Relaxed structures: TaCo2

In TaCo2, a fraction x of the Co atoms was replaced by Ru. Every composition used one cell of 6 atoms with 4 of these sites, and the atoms and the lattice relaxed.

TaRu2 (Fd-3m), unstable to distortion according to a learned potential, relaxed in PBEsol (VASP):
{"group": "Fd-3m", "origin": 2, "cell": {"a": 7.129}, "sites": [["Ru", "16d", 0, 0, 0.5], ["Ta", "8a", 0.125, 0.125, 0.125]]}
